Relaxed structures from a DFT study of Ni on B's site in BN (P63/mmc)

They can include metastable forms and reference structures, such as a clean host or a free molecule. Learned potentials proposed many of the starting structures, and made any amorphous part.

A periodic cell (B99N100Ni, charge -2, atomic moments summing to 1 μB), relaxed in r2SCAN+rVV10:
200
Lattice="12.5026 0 0 6.2513 10.8276 0 0 0 13.0573" pbc="T T T"
N 6.245 0.718 1.537
N 8.723 0.716 1.476
B 7.494 1.438 1.522
N 11.243 5.08 1.478
N 13.766 5.077 1.509
B 10.002 5.783 1.521
B 12.505 5.778 1.493
B 15.006 5.778 1.532
N 10.001 7.225 1.532
N 12.502 7.226 1.495
N 15.003 7.218 1.507
B 11.252 7.942 1.524
B 13.752 7.94 1.502
B 16.251 7.936 1.532
N 11.255 9.382 1.545
N 13.746 9.38 1.496
N 16.239 9.36 1.508
B 12.5 10.104 1.527
B 15.001 10.101 1.491
N 3.761 0.718 1.628
B 4.995 1.438 1.591
N 5.001 2.885 1.621
N 7.499 2.886 1.572
B 6.251 3.604 1.603
B 8.765 3.601 1.593
N 3.754 5.051 1.588
N 6.254 5.051 1.615
N 8.751 5.055 1.572
B 5.001 5.774 1.598
B 7.505 5.777 1.602
N 5.004 7.216 1.589
N 7.503 7.218 1.621
B 8.753 7.947 1.589
N 8.76 9.375 1.627
B 10.001 10.106 1.605
B 9.999 1.415 1.657
N 9.998 2.889 1.653
B 3.736 3.597 1.663
B 11.275 3.626 1.661
B 13.733 3.628 1.733
B 6.253 7.958 1.664
B 17.477 10.112 1.729
N 2.502 2.889 1.794
N 6.251 9.38 1.793
N 11.141 0.658 1.872
B 2.491 1.418 1.888
N 12.502 3.018 1.883
B 7.519 10.125 1.888
N 1.368 0.653 2.224
Ni 12.355 1.523 3.055
B 11.272 0.711 4.843
B 12.521 2.877 4.85
B 3.749 0.726 4.946
B 6.252 0.725 4.875
B 8.76 0.727 4.873
N 5.002 1.446 4.912
N 7.5 1.445 4.88
N 9.998 1.445 4.901
B 5.002 2.89 4.912
B 7.503 2.888 4.888
B 10.004 2.886 4.899
N 3.758 3.613 4.943
N 6.252 3.61 4.899
N 8.749 3.61 4.906
N 11.248 3.612 4.904
B 11.252 5.043 4.873
B 13.757 5.048 4.896
B 3.752 5.054 4.903
B 6.251 5.053 4.895
B 8.752 5.051 4.888
N 5.002 5.774 4.9
N 7.501 5.773 4.901
N 10 5.774 4.88
N 12.503 5.775 4.868
N 15.006 5.777 4.893
B 5 7.217 4.905
B 7.5 7.216 4.914
B 10 7.216 4.876
B 12.502 7.215 4.851
B 15.004 7.218 4.869
N 6.251 7.931 4.946
N 8.751 7.938 4.914
N 11.25 7.941 4.863
N 13.752 7.941 4.855
N 16.253 7.936 4.894
B 8.747 9.383 4.948
B 11.249 9.386 4.873
B 13.756 9.386 4.851
B 16.259 9.383 4.896
N 10.001 10.106 4.926
N 12.501 10.107 4.863
N 15.003 10.105 4.868
B 1.262 0.715 5.007
N 2.51 1.448 5.027
B 2.504 2.893 4.97
N 13.77 3.62 4.956
B 6.248 9.377 4.972
N 7.502 10.095 5.027
N 17.503 10.084 4.957
N 12.512 1.439 5.086
N 8.752 0.721 8.147
B 7.503 1.443 8.147
B 10.004 1.443 8.149
B 8.753 3.608 8.148
B 11.253 3.608 8.15
N 11.253 5.053 8.147
B 10.003 5.774 8.147
B 12.503 5.774 8.143
B 15.002 5.774 8.149
N 12.503 7.219 8.139
N 15.003 7.218 8.143
B 11.253 7.94 8.144
B 13.753 7.94 8.137
B 16.253 7.941 8.149
N 13.753 9.384 8.139
B 12.503 10.105 8.145
B 15.004 10.106 8.143
N 1.251 0.722 8.188
N 3.751 0.721 8.176
N 6.252 0.721 8.151
N 11.252 0.722 8.168
B 2.5 1.443 8.178
B 5.001 1.443 8.161
B 12.502 1.444 8.17
N 2.501 2.887 8.176
N 5.001 2.887 8.162
N 7.502 2.887 8.151
N 10.002 2.887 8.152
N 12.503 2.888 8.168
B 3.75 3.608 8.163
B 6.252 3.608 8.154
B 13.752 3.608 8.161
N 3.751 5.053 8.157
N 6.252 5.053 8.155
N 8.752 5.053 8.151
N 13.753 5.053 8.153
B 5.001 5.775 8.154
B 7.502 5.775 8.154
N 5.001 7.218 8.157
N 7.502 7.218 8.163
N 10.003 7.218 8.15
B 6.252 7.941 8.164
B 8.752 7.941 8.162
N 6.252 9.384 8.176
N 8.753 9.384 8.176
N 11.253 9.384 8.151
N 16.253 9.384 8.153
B 7.501 10.106 8.178
B 10.002 10.106 8.167
B 17.504 10.107 8.16
B 3.748 0.724 11.45
B 6.251 0.724 11.408
B 8.754 0.724 11.421
N 5 1.445 11.421
N 7.501 1.445 11.401
N 10.002 1.445 11.438
B 4.999 2.888 11.431
B 7.501 2.888 11.419
B 10.003 2.887 11.445
N 3.75 3.61 11.432
N 6.25 3.61 11.414
N 8.751 3.61 11.418
N 11.251 3.61 11.438
N 13.752 3.609 11.447
B 3.75 5.053 11.421
B 6.25 5.054 11.421
B 8.751 5.053 11.419
B 11.252 5.051 11.422
B 13.752 5.051 11.423
N 5 5.775 11.411
N 7.5 5.775 11.414
N 10.001 5.775 11.401
N 12.502 5.775 11.394
N 15.003 5.775 11.398
B 5.001 7.22 11.42
B 7.5 7.22 11.43
B 10 7.218 11.407
B 12.502 7.218 11.387
B 15.004 7.218 11.392
N 6.251 7.941 11.432
N 8.75 7.941 11.42
N 11.251 7.941 11.385
N 13.752 7.941 11.373
N 16.253 7.941 11.397
B 8.749 9.386 11.449
B 11.25 9.385 11.403
B 13.753 9.385 11.387
B 16.255 9.386 11.422
N 10.001 10.107 11.426
N 12.502 10.107 11.385
N 15.003 10.107 11.393
N 17.503 10.107 11.446
B 1.247 0.724 11.486
B 11.254 0.724 11.476
N 2.499 1.444 11.467
N 12.502 1.444 11.471
B 2.498 2.887 11.462
B 12.502 2.886 11.476
B 6.25 9.387 11.461
N 7.501 10.107 11.466

A periodic cell (B99N100Ni, atomic moments summing to 2.6 μB), relaxed in r2SCAN+rVV10:
200
Lattice="12.5026 0 0 6.2513 10.8276 0 0 0 13.0573" pbc="T T T"
N 13.761 5.08 1.549
B 12.501 5.785 1.548
B 15.008 5.783 1.546
N 15.002 7.219 1.547
B 16.25 7.93 1.545
N 16.235 9.362 1.546
B 14.993 10.101 1.546
N 3.778 0.716 1.567
N 6.252 0.719 1.564
N 8.721 0.717 1.555
B 5.011 1.442 1.571
B 7.49 1.447 1.565
N 5.003 2.886 1.595
N 7.495 2.891 1.596
B 3.752 3.607 1.61
B 6.248 3.613 1.599
B 8.747 3.611 1.615
N 3.751 5.052 1.585
N 6.246 5.056 1.607
N 8.745 5.056 1.595
N 11.24 5.081 1.557
B 4.997 5.776 1.591
B 7.496 5.774 1.598
B 9.993 5.783 1.563
N 5.003 7.217 1.583
N 7.504 7.216 1.593
N 10.005 7.218 1.564
N 12.503 7.225 1.556
B 6.253 7.939 1.608
B 8.758 7.931 1.57
B 11.253 7.94 1.562
B 13.752 7.94 1.553
N 8.771 9.363 1.565
N 11.26 9.379 1.566
N 13.748 9.38 1.555
B 10.014 10.099 1.567
B 12.503 10.104 1.562
B 2.533 1.436 1.689
B 9.966 1.436 1.684
N 2.503 2.891 1.676
N 9.993 2.892 1.679
B 11.24 3.644 1.688
B 13.759 3.642 1.684
N 6.25 9.378 1.673
B 7.525 10.081 1.687
B 17.479 10.082 1.679
N 1.375 0.649 1.864
N 11.124 0.65 1.86
N 12.499 3.035 1.869
Ni 12.499 1.442 2.738
N 12.502 1.444 4.821
B 1.275 0.707 4.934
B 3.757 0.719 4.916
B 6.251 0.721 4.89
B 8.744 0.72 4.922
B 11.228 0.708 4.935
N 5.002 1.444 4.9
N 7.5 1.445 4.902
B 2.505 2.89 4.939
B 5.001 2.888 4.9
B 7.5 2.889 4.902
B 9.997 2.89 4.942
B 12.502 2.916 4.933
N 3.75 3.609 4.912
N 6.25 3.609 4.893
N 8.751 3.609 4.916
B 3.751 5.054 4.897
B 6.25 5.053 4.89
B 8.75 5.054 4.902
B 11.25 5.06 4.919
B 13.754 5.06 4.918
N 5 5.775 4.891
N 7.5 5.774 4.894
N 10 5.775 4.902
N 12.502 5.776 4.902
N 15.003 5.776 4.897
B 5.001 7.218 4.898
B 7.501 7.217 4.901
B 10.002 7.219 4.891
B 12.502 7.221 4.882
B 15.001 7.219 4.886
N 6.251 7.94 4.914
N 8.751 7.939 4.902
N 11.252 7.94 4.88
N 13.752 7.94 4.878
N 16.253 7.939 4.897
B 6.251 9.379 4.942
B 8.758 9.379 4.921
B 11.254 9.383 4.883
B 13.751 9.383 4.882
B 16.247 9.379 4.919
N 10.003 10.105 4.904
N 12.502 10.106 4.88
N 15.002 10.105 4.903
N 2.504 1.444 4.952
N 9.998 1.444 4.954
N 11.25 3.613 4.953
N 13.754 3.613 4.952
N 7.503 10.102 4.952
N 17.501 10.102 4.953
N 1.25 0.722 8.163
N 3.751 0.722 8.16
N 6.251 0.722 8.155
N 8.752 0.722 8.16
N 11.253 0.722 8.163
B 2.501 1.444 8.165
B 5.001 1.444 8.159
B 7.501 1.444 8.159
B 10.001 1.444 8.165
B 12.502 1.444 8.168
N 2.501 2.888 8.165
N 5.001 2.888 8.158
N 7.501 2.888 8.159
N 10.002 2.888 8.165
N 12.503 2.887 8.162
B 3.751 3.609 8.161
B 6.251 3.609 8.158
B 8.751 3.609 8.162
B 11.252 3.61 8.165
B 13.753 3.61 8.164
N 3.751 5.053 8.156
N 6.251 5.053 8.155
N 8.752 5.053 8.158
N 11.252 5.053 8.159
N 13.753 5.053 8.158
B 5.001 5.775 8.156
B 7.501 5.775 8.157
B 10.002 5.775 8.158
B 12.502 5.775 8.157
B 15.003 5.775 8.156
N 5.001 7.218 8.156
N 7.501 7.218 8.158
N 10.002 7.218 8.155
N 12.503 7.218 8.151
N 15.003 7.218 8.152
B 6.251 7.94 8.161
B 8.752 7.94 8.159
B 11.252 7.94 8.153
B 13.753 7.94 8.152
B 16.253 7.94 8.156
N 6.251 9.384 8.164
N 8.752 9.384 8.16
N 11.252 9.384 8.152
N 13.753 9.384 8.151
N 16.253 9.384 8.158
B 7.502 10.105 8.165
B 10.002 10.106 8.159
B 12.502 10.106 8.153
B 15.003 10.106 8.157
B 17.503 10.105 8.164
B 1.249 0.722 11.447
B 3.75 0.722 11.42
B 6.251 0.722 11.405
B 8.752 0.722 11.417
B 11.254 0.723 11.446
N 2.5 1.444 11.437
N 5.001 1.444 11.41
N 7.502 1.444 11.408
N 10.002 1.443 11.435
N 12.503 1.444 11.447
B 2.5 2.887 11.433
B 5.001 2.888 11.414
B 7.502 2.888 11.415
B 10.003 2.887 11.434
B 12.503 2.886 11.447
N 3.751 3.609 11.418
N 6.252 3.609 11.411
N 8.752 3.609 11.421
N 11.252 3.609 11.437
N 13.753 3.609 11.434
B 3.751 5.053 11.41
B 6.252 5.053 11.41
B 8.752 5.053 11.415
B 11.253 5.052 11.418
B 13.753 5.052 11.415
N 5.001 5.775 11.407
N 7.502 5.774 11.41
N 10.002 5.774 11.409
N 12.503 5.775 11.406
N 15.003 5.774 11.403
B 5.001 7.219 11.409
B 7.502 7.218 11.412
B 10.002 7.218 11.404
B 12.503 7.218 11.397
B 15.004 7.218 11.398
N 6.252 7.94 11.415
N 8.752 7.94 11.407
N 11.252 7.94 11.396
N 13.753 7.94 11.392
N 16.254 7.94 11.401
B 6.251 9.385 11.43
B 8.752 9.384 11.418
B 11.252 9.384 11.4
B 13.753 9.384 11.396
B 16.255 9.384 11.412
N 7.502 10.105 11.432
N 10.002 10.106 11.41
N 12.503 10.106 11.396
N 15.003 10.106 11.404
N 17.504 10.106 11.429

A periodic cell (B47N48Ni, charge +1), relaxed in HSE06:
96
Lattice="3.7508 -6.4965 6.5286 -7.5016 0 6.5286 -5.001 -8.662 0" pbc="T T T"
N -6.337 -7.991 1.514
N -3.664 -7.991 1.528
N -5.001 -5.674 1.514
B -3.746 -9.42 1.636
B -2.467 -7.204 1.636
N -2.49 -5.77 1.64
B -3.722 -5.034 1.64
N 0.001 -1.456 1.638
B -1.252 -0.756 1.639
B -1.235 -5.051 1.654
N -3.75 -3.599 1.696
N -1.247 -3.612 1.664
B -2.494 -2.891 1.692
B 0.005 -2.901 1.653
N -2.509 -1.449 1.696
B -3.757 -12.268 4.867
N -5.001 -11.549 4.886
N -2.502 -11.548 4.861
B -7.499 -10.108 4.899
B -5.001 -10.104 4.888
B -2.503 -10.098 4.875
N -8.75 -9.385 4.893
N -6.25 -9.384 4.89
N -3.751 -9.382 4.882
N -1.25 -9.384 4.887
B -8.744 -7.944 4.879
B -6.248 -7.941 4.89
B -3.752 -7.938 4.891
B -1.253 -7.939 4.893
N -7.5 -7.219 4.882
N -5 -7.219 4.894
N -2.5 -7.219 4.893
N 0 -7.218 4.891
B -7.499 -5.776 4.885
B -5 -5.777 4.894
B -2.503 -5.776 4.899
B -0.008 -5.777 4.882
N -6.251 -5.053 4.888
N -3.751 -5.053 4.897
N -1.251 -5.054 4.896
N 1.248 -5.053 4.866
B -6.249 -3.611 4.891
B -3.749 -3.611 4.903
B -1.251 -3.611 4.897
N -5 -2.888 4.898
N -2.499 -2.888 4.905
B -4.994 -1.449 4.886
Ni -1.245 -13.717 7.221
B -3.782 -13.699 8.153
N -6.256 -12.272 8.176
N -3.764 -12.264 8.152
B -7.503 -11.548 8.179
B -5.016 -11.54 8.17
B -2.53 -11.53 8.155
N -9.993 -10.115 8.206
N -7.5 -10.107 8.182
N -5.003 -10.102 8.174
N -2.506 -10.095 8.207
B -8.744 -9.388 8.197
B -6.252 -9.382 8.177
B -3.758 -9.375 8.189
B -1.254 -9.377 8.214
N -8.74 -7.944 8.204
N -6.25 -7.941 8.179
N -3.752 -7.936 8.183
N -1.252 -7.939 8.208
B -7.491 -7.216 8.188
B -5.002 -7.219 8.175
B -2.502 -7.218 8.191
B -0.007 -7.219 8.212
N -7.495 -5.775 8.177
N -4.998 -5.777 8.177
N -2.506 -5.776 8.189
N -0.012 -5.776 8.204
B -6.245 -5.057 8.174
B -3.752 -5.053 8.174
B -1.262 -5.051 8.189
N -6.248 -3.615 8.178
N -3.75 -3.611 8.186
B -4.998 -2.897 8.19
B -7.48 -14.449 11.392
N -6.249 -13.715 11.395
B -6.246 -12.268 11.394
B -8.753 -12.246 11.387
N -7.501 -11.548 11.392
N -5.001 -11.55 11.409
B -7.502 -10.099 11.405
B -5.001 -10.106 11.412
N -6.251 -9.384 11.415
N -3.751 -9.384 11.414
B -6.258 -7.943 11.407
B -3.751 -7.947 11.399
N -5.002 -7.22 11.395
N -2.499 -7.22 11.4
B -5.023 -5.787 11.39
N -8.752 -13.714 11.486

A periodic cell (B47N48Ni, net moment 3 μB), relaxed in HSE06:
96
Lattice="3.7508 -6.4965 6.5286 -7.5016 0 6.5286 -5.001 -8.662 0" pbc="T T T"
N -3.75 -3.584 1.529
B -2.503 -2.887 1.532
N -2.521 -1.459 1.527
B -1.254 -5.053 1.606
N -1.25 -3.609 1.578
B 0 -2.885 1.606
B -3.719 -9.415 1.68
B -2.459 -7.231 1.681
N -2.499 -5.774 1.662
B -3.747 -5.017 1.664
N 0 -1.446 1.66
B -1.279 -0.744 1.661
N -6.387 -8.013 1.834
N -3.615 -8.02 1.842
N -5.008 -5.619 1.84
Ni -5.002 -7.219 2.668
N -5.001 -7.218 4.765
B -3.748 -12.273 4.903
N -2.498 -11.551 4.904
N -5.001 -11.55 4.905
B -7.508 -10.108 4.905
B -5.001 -10.112 4.918
B -2.494 -10.112 4.91
N -8.753 -9.384 4.892
N -6.252 -9.386 4.924
N -3.749 -9.386 4.924
N -1.249 -9.385 4.886
B -6.278 -7.955 4.896
B -3.724 -7.955 4.891
B -8.76 -7.942 4.911
B -1.242 -7.944 4.894
N -7.505 -7.217 4.927
N -2.497 -7.218 4.915
N 0.002 -7.218 4.877
B -7.507 -5.771 4.918
B -2.496 -5.772 4.908
B 0.003 -5.775 4.889
B -5.002 -5.745 4.893
N -1.249 -5.052 4.894
N 1.251 -5.052 4.893
N -6.253 -5.049 4.924
N -3.75 -5.05 4.919
B -6.254 -3.601 4.903
B -3.752 -3.602 4.903
B -1.251 -3.609 4.898
N -5.001 -2.886 4.889
N -2.501 -2.886 4.896
B -5.005 -1.441 4.887
N -6.256 -12.272 8.126
B -7.499 -11.553 8.12
B -5.004 -11.548 8.145
N -9.976 -10.136 8.102
N -7.493 -10.112 8.114
N -5.004 -10.102 8.121
N -2.521 -10.071 8.083
B -8.738 -9.392 8.107
B -6.248 -9.385 8.115
B -3.763 -9.366 8.095
B -1.258 -9.372 8.068
N -8.714 -7.947 8.101
N -6.242 -7.941 8.105
N -3.76 -7.926 8.093
N -1.262 -7.933 8.066
B -7.485 -7.217 8.108
B -5.004 -7.212 8.116
B -2.507 -7.214 8.089
B -0.013 -7.218 8.067
N -7.501 -5.773 8.126
N -5.006 -5.772 8.117
N -2.516 -5.775 8.104
N -0.04 -5.775 8.085
B -6.255 -5.051 8.125
B -3.757 -5.054 8.117
B -1.272 -5.052 8.101
N -6.251 -3.613 8.128
N -3.746 -3.618 8.117
B -4.993 -2.904 8.112
B -3.795 -13.723 8.205
N -3.761 -12.266 8.202
B -2.516 -11.507 8.206
B -7.505 -14.436 11.425
N -8.752 -13.716 11.421
N -6.252 -13.716 11.43
B -8.75 -12.275 11.429
B -6.254 -12.273 11.428
N -7.501 -11.549 11.419
N -5.002 -11.549 11.43
B -7.499 -10.107 11.411
B -5.001 -10.105 11.415
N -6.249 -9.384 11.4
N -3.751 -9.382 11.415
B -6.249 -7.94 11.405
B -3.751 -7.937 11.413
N -5 -7.218 11.407
N -2.5 -7.217 11.414
B -5 -5.774 11.421

A periodic cell (B47N48Ni, charge -1, net moment 2 μB), relaxed in HSE06:
96
Lattice="3.7508 -6.4965 6.5286 -7.5016 0 6.5286 -5.001 -8.662 0" pbc="T T T"
N -3.751 -3.585 1.547
B -2.509 -2.887 1.526
N -2.526 -1.462 1.471
B -1.281 -0.726 1.518
B -1.267 -5.059 1.644
N -1.254 -3.613 1.58
B -0.006 -2.878 1.589
N 0.002 -1.446 1.603
B -3.709 -9.4 1.685
N -2.504 -5.779 1.749
B -2.474 -7.251 1.76
B -3.77 -5.021 1.759
N -3.604 -8.039 1.948
N -5.015 -5.598 1.983
Ni -5.123 -7.297 2.674
B -3.746 -12.274 4.895
N -4.997 -11.548 4.898
N -2.499 -11.549 4.898
B -7.503 -10.108 4.891
B -4.999 -10.108 4.923
B -2.496 -10.108 4.915
N -8.749 -9.382 4.879
N -6.251 -9.382 4.926
N -3.749 -9.386 4.948
N -1.249 -9.382 4.889
B -8.758 -7.939 4.903
B -6.264 -7.945 4.943
B -3.734 -7.948 4.938
B -1.245 -7.939 4.897
N -7.503 -7.217 4.935
N -4.998 -7.214 4.929
N -2.496 -7.217 4.941
N 0.004 -7.218 4.869
B -7.505 -5.771 4.933
B -4.999 -5.753 4.944
B -2.496 -5.772 4.923
B 0.003 -5.774 4.881
N 1.252 -5.054 4.877
N -3.746 -5.048 4.949
N -1.248 -5.049 4.894
B -6.251 -3.606 4.909
B -3.751 -3.605 4.904
B -1.247 -3.607 4.89
N -5.001 -2.885 4.889
N -2.499 -2.887 4.885
B -5.001 -1.441 4.88
N -6.254 -5.05 4.956
N -2.616 -14.494 8.048
B -0.013 -7.216 8.023
N -0.046 -5.774 8.029
B -3.779 -13.73 8.066
N -6.254 -12.269 8.109
B -7.496 -11.552 8.11
B -4.992 -11.554 8.128
N -9.969 -10.141 8.074
N -7.485 -10.111 8.108
N -4.998 -10.103 8.123
N -2.519 -10.063 8.073
B -8.736 -9.392 8.101
B -6.241 -9.387 8.118
B -3.756 -9.365 8.092
B -1.255 -9.371 8.07
N -8.707 -7.95 8.116
N -6.238 -7.942 8.116
N -3.76 -7.925 8.103
N -1.265 -7.93 8.056
B -7.485 -7.219 8.124
B -5.001 -7.209 8.124
B -2.507 -7.211 8.09
N -7.503 -5.774 8.149
N -5.009 -5.77 8.13
N -2.517 -5.772 8.108
B -3.758 -5.054 8.121
B -1.269 -5.051 8.084
B -6.261 -5.047 8.136
N -6.252 -3.611 8.126
N -3.744 -3.619 8.109
B -4.992 -2.901 8.097
N -3.754 -12.263 8.16
B -2.492 -11.505 8.236
B -7.503 -14.438 11.419
N -8.747 -13.714 11.408
N -6.252 -13.714 11.422
B -8.752 -12.274 11.426
B -6.252 -12.271 11.428
N -7.501 -11.551 11.418
N -5.001 -11.547 11.433
B -7.502 -10.108 11.412
B -5.001 -10.103 11.415
N -6.252 -9.385 11.395
N -3.749 -9.383 11.411
B -6.247 -7.941 11.397
B -3.752 -7.938 11.406
N -5 -7.217 11.393
N -2.499 -7.22 11.404
B -4.996 -5.772 11.42

A periodic cell (B47N48Ni, charge -2, net moment 1 μB), relaxed in HSE06:
96
Lattice="3.7508 -6.4965 6.5286 -7.5016 0 6.5286 -5.001 -8.662 0" pbc="T T T"
N -3.744 -3.585 1.513
B -2.503 -2.886 1.534
N -2.519 -1.462 1.51
B -1.265 -5.061 1.64
N -1.247 -3.612 1.59
B -0.001 -2.871 1.639
N -6.359 -7.999 1.728
N -2.497 -5.777 1.734
N -5.005 -5.65 1.746
B -3.771 -5.035 1.666
N 0.004 -1.446 1.729
B -1.276 -0.713 1.658
B -3.721 -9.369 1.829
B -2.498 -7.252 1.83
N -3.619 -8.017 2.145
Ni -5.156 -7.137 2.953
B -6.236 -7.95 4.791
B -4.985 -5.783 4.793
N -5.001 -2.886 4.85
B -3.749 -12.274 4.914
N -4.998 -11.555 4.909
N -2.5 -11.551 4.91
B -7.498 -10.107 4.868
B -5.003 -10.111 4.915
B -2.503 -10.108 4.924
N -8.753 -9.383 4.854
N -6.251 -9.402 4.892
N -1.251 -9.383 4.898
B -8.748 -7.936 4.862
B -3.738 -7.948 4.926
B -1.25 -7.938 4.907
N -7.506 -7.215 4.851
N -2.492 -7.215 4.949
N 0.002 -7.217 4.885
B -7.502 -5.775 4.862
B -2.496 -5.77 4.906
B 0.003 -5.773 4.899
N -1.243 -5.051 4.899
N 1.253 -5.054 4.898
N -6.255 -5.05 4.85
N -3.734 -5.044 4.888
B -6.252 -3.615 4.853
B -3.748 -3.612 4.864
B -1.248 -3.609 4.89
N -2.498 -2.888 4.875
B -5 -1.443 4.861
N -3.75 -9.392 4.955
N -4.993 -7.222 4.989
N -2.517 -10.07 8.027
B -1.252 -9.377 8.037
N -1.263 -7.933 8.046
B -0.007 -7.22 8.033
N -0.039 -5.779 8.02
B -3.759 -13.743 8.122
N -6.254 -12.273 8.097
N -3.76 -12.267 8.134
B -7.494 -11.554 8.105
B -4.988 -11.557 8.107
B -2.48 -11.528 8.13
N -9.981 -10.127 8.138
N -7.49 -10.113 8.111
N -5.001 -10.103 8.101
B -8.742 -9.39 8.131
B -6.244 -9.387 8.105
B -3.754 -9.372 8.07
N -8.724 -7.95 8.137
N -6.244 -7.942 8.113
N -3.759 -7.928 8.097
B -7.497 -7.222 8.121
B -5.004 -7.214 8.111
B -2.506 -7.215 8.077
N -7.498 -5.776 8.147
N -5.006 -5.773 8.126
N -2.516 -5.774 8.093
B -3.758 -5.053 8.109
B -1.263 -5.057 8.066
B -6.258 -5.049 8.136
N -6.249 -3.611 8.149
N -3.746 -3.615 8.108
B -4.996 -2.89 8.124
B -7.503 -14.435 11.423
N -8.752 -13.714 11.422
N -6.254 -13.713 11.41
B -8.753 -12.273 11.445
B -6.254 -12.271 11.419
N -7.503 -11.548 11.419
N -5.005 -11.547 11.41
B -7.504 -10.105 11.419
B -5.002 -10.105 11.404
N -6.253 -9.383 11.399
N -3.752 -9.382 11.395
B -6.251 -7.939 11.412
B -3.751 -7.939 11.41
N -5.001 -7.218 11.411
N -2.502 -7.217 11.403
B -4.998 -5.774 11.44

A periodic cell (B47N48Ni, charge +3), relaxed in HSE06:
96
Lattice="3.7508 -6.4965 6.5286 -7.5016 0 6.5286 -5.001 -8.662 0" pbc="T T T"
N -2.51 -1.452 1.544
B -3.739 -9.436 1.616
B -2.451 -7.207 1.629
N -2.493 -5.774 1.587
B -3.715 -5.021 1.597
B -1.231 -5.049 1.582
N -3.749 -3.598 1.563
N -1.248 -3.612 1.572
B -2.493 -2.892 1.562
B 0.006 -2.903 1.57
N 0.002 -1.452 1.561
B -1.257 -0.77 1.566
N -6.363 -7.997 1.747
N -3.646 -8.003 1.839
N -5.008 -5.653 1.782
Ni -5.041 -7.215 2.731
N -4.998 -7.218 4.813
B -3.751 -12.271 4.903
N -2.498 -11.551 4.914
N -4.999 -11.55 4.902
B -7.507 -10.11 4.91
B -5 -10.113 4.925
B -2.494 -10.109 4.916
N -8.752 -9.384 4.9
N -6.25 -9.385 4.927
N -3.747 -9.387 4.932
N -1.248 -9.384 4.903
B -6.278 -7.957 4.936
B -3.721 -7.957 4.936
B -8.759 -7.945 4.906
B -1.243 -7.944 4.909
N -7.503 -7.218 4.921
N -2.496 -7.218 4.929
N 0.002 -7.219 4.893
B -7.507 -5.77 4.916
B -2.494 -5.77 4.924
B -0.001 -5.775 4.894
B -5 -5.739 4.934
N -1.248 -5.052 4.899
N 1.251 -5.053 4.902
N -6.253 -5.049 4.918
N -3.749 -5.05 4.926
B -6.252 -3.6 4.902
B -3.75 -3.602 4.91
B -1.25 -3.608 4.899
N -5.001 -2.885 4.898
N -2.5 -2.886 4.901
B -5.002 -1.444 4.894
B -3.806 -13.693 8.086
N -6.26 -12.267 8.118
N -3.767 -12.261 8.072
B -7.509 -11.549 8.132
B -5.024 -11.536 8.096
B -2.546 -11.513 8.107
N -9.993 -10.121 8.128
N -7.503 -10.105 8.134
N -5.008 -10.099 8.12
N -2.511 -10.088 8.096
B -8.742 -9.39 8.137
B -6.255 -9.38 8.136
B -3.766 -9.37 8.114
B -1.254 -9.372 8.1
N -8.734 -7.942 8.131
N -6.247 -7.938 8.141
N -3.755 -7.934 8.119
N -1.255 -7.938 8.096
B -7.484 -7.213 8.14
B -5 -7.213 8.143
B -2.507 -7.215 8.115
B -0.012 -7.22 8.084
N -7.497 -5.774 8.134
N -5.001 -5.774 8.138
N -2.507 -5.775 8.125
N -0.022 -5.774 8.075
B -6.246 -5.056 8.139
B -3.753 -5.053 8.137
B -1.27 -5.045 8.108
N -6.251 -3.615 8.127
N -3.752 -3.613 8.137
B -4.997 -2.905 8.131
B -7.503 -14.438 11.43
N -8.751 -13.716 11.445
N -6.252 -13.715 11.431
B -8.751 -12.274 11.434
B -6.252 -12.271 11.421
N -7.502 -11.55 11.426
N -5.001 -11.549 11.419
B -7.502 -10.107 11.416
B -5.001 -10.105 11.41
N -6.252 -9.383 11.408
N -3.752 -9.383 11.415
B -6.251 -7.94 11.413
B -3.751 -7.94 11.418
N -5 -7.218 11.424
N -2.501 -7.218 11.428
B -5 -5.774 11.43
